Crystal record: Li2GeS3 (Imm2)

This crystal was derived from Cu2GeTe3 (Imm2) by replacing Cu by Li, then replacing Te by S.

The geometry is from HSE06 (our DFT code, 420 eV cutoff) under symmetry constraints. Single-point runs followed with mBJ (VASP). Values from r2SCAN (our DFT code) and the machine-learned potential PET-OMAD-S follow a separate relaxation.

Computing times, on virtual CPUs of a shared AMD EPYC server
Method | k-points | One run
HSE06 (our DFT code) | 7×7×7 | 41 s on 4 CPUs
r2SCAN (our DFT code) | 7×7×7 | 33 s on 1 CPU
mBJ (VASP) | 7×7×7 | not given
PET-OMAD-S | n/a | under 1 s on 1 CPU
One run is the wall time to compute the 6-atom cell from scratch, at fixed geometry with those k-points, plus any analysis of its bands, orbitals and charges, which differs between methods.

The formation energy's elemental references include the S8 molecule.

The crystal is orthorhombic (Imm2). Its primitive cell in POSCAR format:
Li2GeS3
1.0
-3.6898 0 0
0 0 -5.6801
1.8449 -5.7674 -2.8401
Li Ge S
2 1 3
Direct
0.3327 0.6679 0.6654
0.6673 0.3334 0.3346
0 0.0396 0
0.5 0.788 0
0.1594 0.0795 0.3189
0.8406 0.3984 0.6811

Li has 4 S at 2.37 to 2.53 Å; Ge has 4 S at 2.16 to 2.33 Å.

Band gap (eV): HSE06 gives 2.35, r2SCAN gives 1.65, mBJ gives 2.22
Formation energy (eV/atom): HSE06 gives −0.982, r2SCAN gives −1.033, PET-OMAD-S gives −0.901
Volume per atom (Å³): HSE06 gives 20.15, r2SCAN gives 20.14, PET-OMAD-S gives 19.77
Bulk modulus (GPa): PET-OMAD-S gives 37
Harmonic-mean electron mass (m_e): r2SCAN gives 0.437, mBJ gives 0.526
Harmonic-mean hole mass (m_e): r2SCAN gives 1.08, mBJ gives 1.29
Shear modulus (GPa): PET-OMAD-S gives 14

Local-orbital BLYP in the program SIESTA disagrees on the volume per atom, giving 21.98 Å³. BLYP in our DFT code disagrees on the volume per atom, giving 21.59 Å³.

At 0 K, HSE06 finds no imaginary vibration at the zone centre.